Relaxed structures: Sc2Ge2O7

In Sc2Ge2O7, one Ge atom in 6 was replaced by Ru or Pd. All runs used one cell of 33 atoms, in which the atoms and the lattice relaxed.

Sc2Ge2O7 (C2/m), relaxed in HSEsol:
{"group": "C2/m", "cell": {"a": 6.49, "b": 8.652, "c": 4.889, "beta": 102.51}, "sites": [["Ge", "4i", 0.2383, 0, 0.4029], ["O", "2c", 0, 0, 0.5], ["O", "4i", 0.0852, 0.5, 0.2711], ["O", "8j", 0.238, 0.1669, 0.2037], ["Sc", "4g", 0, 0.3095, 0]]}

Ru substituting for Ge in Sc2Ge2O7 (C2/m), 1 in 6, relaxed in HSE06:
33
Lattice="-5.4688 0 -4.8291 -4.3203 -4.3768 4.8514 -4.3203 4.3768 4.8514" pbc="T T T"
Ru -4.113 0 -2.925
O -5.856 0 -2.084
Ge -7.547 0 -1.942
O -3.428 0 -1.199
O -7.901 -1.446 -0.999
O -7.901 1.446 -0.999
Sc -6.529 -2.66 -0.045
Sc -6.529 2.66 -0.045
O -8.425 -2.813 0.971
O -5.173 -1.46 1.001
O -5.173 1.46 1.001
O -8.425 2.813 0.971
O -2.921 0 1.342
O -9.583 0 1.37
Ge -5.414 0 1.945
O -7.111 0 2.231
Ge -8.696 0 2.893
O -11.231 0 3.581
O -4.715 0 3.551
O -5.62 -2.913 3.881
O -8.901 -1.434 3.879
O -8.901 1.434 3.879
O -5.62 2.913 3.881
Sc -4.35 -1.623 4.837
Sc -4.35 1.623 4.837
Sc -7.581 -2.705 4.912
Sc -7.581 2.705 4.912
O -6.261 -1.456 5.861
O -6.261 1.456 5.861
O -10.709 0 6.221
Ge -6.505 0 6.812
O -8.218 0 7.077
Ge -9.803 0 7.778

Ru substituting for Ge in Sc2Ge2O7 (C2/m), 1 in 6, relaxed in PBEsol:
33
Lattice="-5.4571 0 -4.8535 -4.2829 -4.3689 4.8439 -4.2829 4.3689 4.8439" pbc="T T T"
Ru -4.11 0 -2.938
Ge -7.518 0 -1.968
O -5.795 0 -1.986
O -3.341 0 -1.24
O -7.882 -1.462 -1.028
O -7.882 1.462 -1.028
Sc -6.497 -2.649 -0.061
Sc -6.497 2.649 -0.061
O -8.381 -2.787 0.964
O -5.124 -1.479 0.986
O -5.124 1.479 0.986
O -8.381 2.787 0.964
O -2.896 0 1.322
O -9.592 0 1.354
Ge -5.367 0 1.923
O -7.101 0 2.066
Ge -8.644 0 2.855
O -11.165 0 3.578
O -4.706 0 3.556
O -8.829 -1.443 3.849
O -8.829 1.443 3.849
O -5.575 -2.883 3.871
O -5.575 2.883 3.871
Sc -4.317 -1.624 4.834
Sc -4.317 1.624 4.834
Sc -7.519 -2.685 4.894
Sc -7.519 2.685 4.894
O -6.21 -1.479 5.864
O -6.21 1.479 5.864
O -10.645 0 6.161
Ge -6.436 0 6.812
O -8.172 0 7.021
Ge -9.761 0 7.757

Ru substituting for Ge in Sc2Ge2O7 (C2/m), 1 in 6, relaxed in r2SCAN:
33
Lattice="-5.4947 0 -4.8381 -4.3281 -4.3618 4.8461 -4.3281 4.3618 4.8461" pbc="T T T"
Ru -4.143 0 -2.915
Ge -7.575 0 -1.955
O -5.869 0 -2.019
O -3.453 0 -1.184
O -7.945 -1.451 -1.02
O -7.945 1.451 -1.02
Sc -6.551 -2.642 -0.054
Sc -6.551 2.642 -0.054
O -8.448 -2.785 0.975
O -5.177 -1.466 1.007
O -5.177 1.466 1.007
O -8.448 2.785 0.975
O -2.907 0 1.332
O -9.628 0 1.359
Ge -5.434 0 1.941
O -7.145 0 2.158
Ge -8.715 0 2.865
O -11.281 0 3.58
O -4.748 0 3.552
O -5.634 -2.899 3.857
O -8.922 -1.433 3.856
O -8.922 1.433 3.856
O -5.634 2.899 3.857
Sc -4.362 -1.625 4.832
Sc -4.362 1.625 4.832
Sc -7.598 -2.689 4.904
Sc -7.598 2.689 4.904
O -6.264 -1.463 5.865
O -6.264 1.463 5.865
O -10.736 0 6.197
Ge -6.509 0 6.81
O -8.234 0 7.026
Ge -9.814 0 7.744

Ru substituting for Ge in Sc2Ge2O7 (C2/m), 1 in 6, relaxed in r2SCAN+D3(BJ)-ATM:
33
Lattice="-5.4907 0 -4.836 -4.3165 -4.3475 4.8345 -4.3165 4.3475 4.8345" pbc="T T T"
Ru -4.14 0 -2.91
Ge -7.567 0 -1.961
O -5.861 0 -2.007
O -3.45 0 -1.182
O -7.939 -1.451 -1.03
O -7.939 1.451 -1.03
Sc -6.54 -2.629 -0.06
Sc -6.54 2.629 -0.06
O -8.434 -2.771 0.973
O -5.164 -1.467 1.006
O -5.164 1.467 1.006
O -8.434 2.771 0.973
O -9.621 0 1.349
O -2.899 0 1.326
Ge -5.422 0 1.934
O -7.136 0 2.125
Ge -8.698 0 2.847
O -4.745 0 3.546
O -11.262 0 3.57
O -5.622 -2.887 3.839
O -8.902 -1.431 3.837
O -8.902 1.431 3.837
O -5.622 2.887 3.839
Sc -4.352 -1.624 4.821
Sc -4.352 1.624 4.821
Sc -7.58 -2.677 4.89
Sc -7.58 2.677 4.89
O -6.244 -1.466 5.856
O -6.244 1.466 5.856
O -10.713 0 6.173
Ge -6.484 0 6.796
O -8.211 0 6.995
Ge -9.788 0 7.715

Ru substituting for Ge in Sc2Ge2O7 (C2/m), 1 in 6, relaxed in HSEsol:
33
Lattice="-5.4375 0 -4.8092 -4.2774 -4.339 4.8109 -4.2774 4.339 4.8109" pbc="T T T"
Ru -4.083 0 -2.91
O -5.814 0 -2.07
Ge -7.501 0 -1.949
O -3.402 0 -1.196
O -7.853 -1.441 -1.014
O -7.853 1.441 -1.014
Sc -6.478 -2.632 -0.057
Sc -6.478 2.632 -0.057
O -8.358 -2.78 0.958
O -5.126 -1.457 0.989
O -5.126 1.457 0.989
O -8.358 2.78 0.958
O -9.526 0 1.344
O -2.906 0 1.327
Ge -5.361 0 1.922
O -7.058 0 2.169
Ge -8.628 0 2.848
O -11.132 0 3.543
O -4.677 0 3.524
O -5.575 -2.882 3.838
O -8.823 -1.426 3.831
O -8.823 1.426 3.831
O -5.575 2.882 3.838
Sc -4.308 -1.614 4.797
Sc -4.308 1.614 4.797
Sc -7.511 -2.676 4.863
Sc -7.511 2.676 4.863
O -6.196 -1.453 5.817
O -6.196 1.453 5.817
O -10.615 0 6.15
Ge -6.425 0 6.759
O -8.134 0 7.012
Ge -9.716 0 7.7

Pd substituting for Ge in Sc2Ge2O7 (C2/m), 1 in 6, relaxed in HSE06:
33
Lattice="-5.5037 0.006 -4.8002 -4.3826 -4.31 4.867 -4.4021 4.3408 4.8779" pbc="T T T"
O -5.937 1.005 -2.89
Ge -7.348 0.279 -2.072
O -6.913 -1.181 -1.329
O -3.814 -0.14 -1.11
O -7.939 1.443 -0.881
Sc -6.455 -2.574 -0.127
Sc -3.511 1.524 0.116
Sc -9.945 1.55 0.133
Sc -6.69 2.675 0.135
O -8.487 -2.763 0.339
O -8.626 2.976 1.042
O -5.15 -1.545 1.136
O -5.417 1.345 1.192
O -2.977 0.003 1.423
O -9.632 -0.067 1.459
Pd -8.493 -3.95 1.866
Ge -5.528 -0.152 2.123
O -7.199 -0.491 2.466
Ge -8.801 -0.126 3.002
O -11.322 -0.022 3.637
O -4.771 -0.132 3.713
O -5.984 -2.893 3.98
O -9.177 -1.506 4.022
O -8.899 1.301 3.981
O -5.725 2.87 3.957
Sc -7.709 2.661 4.994
Sc -4.742 -1.758 5.139
O -6.329 1.391 5.907
O -6.644 -1.428 5.999
O -10.939 0.064 6.406
Ge -6.729 0.04 6.944
O -8.41 0.296 7.271
Ge -9.978 0.041 7.93

Pd substituting for Ge in Sc2Ge2O7 (C2/m), 1 in 6, relaxed in PBEsol:
33
Lattice="-5.4987 0.0143 -4.7975 -4.3573 -4.3043 4.8471 -4.3895 4.3476 4.8575" pbc="T T T"
O -5.941 1.04 -2.915
Ge -7.349 0.295 -2.083
O -6.879 -1.164 -1.332
O -3.774 -0.147 -1.13
O -7.944 1.47 -0.891
Sc -6.426 -2.564 -0.13
Sc -3.512 1.526 0.092
Sc -9.905 1.579 0.131
Sc -6.686 2.676 0.143
O -8.465 -2.729 0.302
O -5.117 -1.557 1.118
O -8.589 2.925 1.081
O -5.407 1.359 1.173
O -9.633 -0.056 1.439
O -3.002 0 1.413
Pd -8.467 -3.932 1.825
Ge -5.498 -0.15 2.106
O -7.183 -0.543 2.406
Ge -8.774 -0.123 2.978
O -11.286 -0.007 3.635
O -4.75 -0.123 3.71
O -5.692 2.874 3.949
O -5.972 -2.858 3.957
O -9.159 -1.509 4.002
O -8.86 1.315 3.959
Sc -7.674 2.66 4.966
Sc -4.729 -1.738 5.113
O -6.29 1.416 5.886
O -6.634 -1.434 5.98
O -10.89 0.089 6.344
Ge -6.693 0.05 6.924
O -8.378 0.378 7.236
Ge -9.951 0.063 7.896

Pd substituting for Ge in Sc2Ge2O7 (C2/m), 1 in 6, relaxed in r2SCAN:
33
Lattice="-5.5205 0.0102 -4.795 -4.3864 -4.3102 4.8545 -4.4108 4.3434 4.8632" pbc="T T T"
O -5.969 1.031 -2.905
Ge -7.368 0.282 -2.079
O -6.895 -1.171 -1.339
O -3.836 -0.146 -1.108
O -7.968 1.445 -0.888
Sc -6.458 -2.573 -0.126
Sc -3.528 1.524 0.107
Sc -9.961 1.566 0.132
Sc -6.714 2.672 0.138
O -8.501 -2.725 0.317
O -5.149 -1.555 1.138
O -8.641 2.945 1.066
O -5.433 1.345 1.189
O -2.987 -0.003 1.417
O -9.659 -0.064 1.451
Pd -8.514 -3.934 1.849
Ge -5.54 -0.156 2.115
O -7.214 -0.52 2.436
Ge -8.81 -0.132 2.983
O -11.357 -0.02 3.635
O -4.784 -0.129 3.705
O -5.73 2.878 3.941
O -6.008 -2.883 3.958
O -9.203 -1.514 3.998
O -8.906 1.292 3.969
Sc -7.718 2.655 4.978
Sc -4.758 -1.749 5.119
O -6.33 1.399 5.898
O -6.67 -1.424 5.986
O -10.944 0.073 6.371
Ge -6.74 0.045 6.932
O -8.419 0.34 7.257
Ge -9.99 0.052 7.9

Pd substituting for Ge in Sc2Ge2O7 (C2/m), 1 in 6, relaxed in r2SCAN+D3(BJ)-ATM:
33
Lattice="-5.514 0.0114 -4.7896 -4.3745 -4.3 4.8425 -4.3995 4.3323 4.8498" pbc="T T T"
O -5.963 1.032 -2.907
Ge -7.358 0.282 -2.08
O -6.877 -1.167 -1.341
O -3.832 -0.146 -1.108
O -7.958 1.443 -0.891
Sc -6.443 -2.567 -0.127
Sc -3.524 1.521 0.105
Sc -9.941 1.567 0.125
Sc -6.703 2.664 0.136
O -8.485 -2.717 0.306
O -5.134 -1.557 1.135
O -8.627 2.938 1.066
O -5.424 1.345 1.187
O -9.643 -0.063 1.439
O -2.985 -0.005 1.415
Pd -8.497 -3.919 1.841
Ge -5.527 -0.158 2.107
O -7.201 -0.53 2.413
Ge -8.792 -0.136 2.968
O -11.33 -0.021 3.623
O -4.775 -0.129 3.695
O -5.999 -2.871 3.944
O -5.716 2.87 3.924
O -9.186 -1.518 3.978
O -8.881 1.285 3.954
Sc -7.697 2.646 4.961
Sc -4.747 -1.745 5.102
O -6.31 1.401 5.886
O -6.657 -1.42 5.971
O -10.918 0.076 6.348
Ge -6.719 0.047 6.917
O -8.395 0.349 7.241
Ge -9.967 0.054 7.875

Pd substituting for Ge in Sc2Ge2O7 (C2/m), 1 in 6, relaxed in HSEsol:
33
Lattice="-5.4676 0.0103 -4.7763 -4.3362 -4.2714 4.8264 -4.361 4.3057 4.8355" pbc="T T T"
O -5.899 1.006 -2.888
Ge -7.3 0.284 -2.072
O -6.856 -1.163 -1.326
O -3.784 -0.138 -1.113
O -7.889 1.443 -0.887
Sc -6.397 -2.55 -0.13
Sc -3.486 1.515 0.11
Sc -9.859 1.554 0.115
Sc -6.638 2.655 0.129
O -8.418 -2.745 0.31
O -8.561 2.964 1.025
O -5.098 -1.542 1.124
O -5.373 1.341 1.178
O -9.563 -0.06 1.43
O -2.965 0.001 1.411
Pd -8.419 -3.902 1.842
Ge -5.473 -0.151 2.101
O -7.14 -0.496 2.417
Ge -8.731 -0.126 2.962
O -11.209 -0.018 3.598
O -4.727 -0.127 3.683
O -5.936 -2.854 3.937
O -8.816 1.291 3.94
O -5.677 2.847 3.917
O -9.101 -1.504 3.969
Sc -7.633 2.636 4.945
Sc -4.692 -1.74 5.089
O -6.259 1.391 5.862
O -6.58 -1.419 5.953
O -10.839 0.074 6.339
Ge -6.649 0.043 6.89
O -8.322 0.305 7.212
Ge -9.886 0.05 7.855
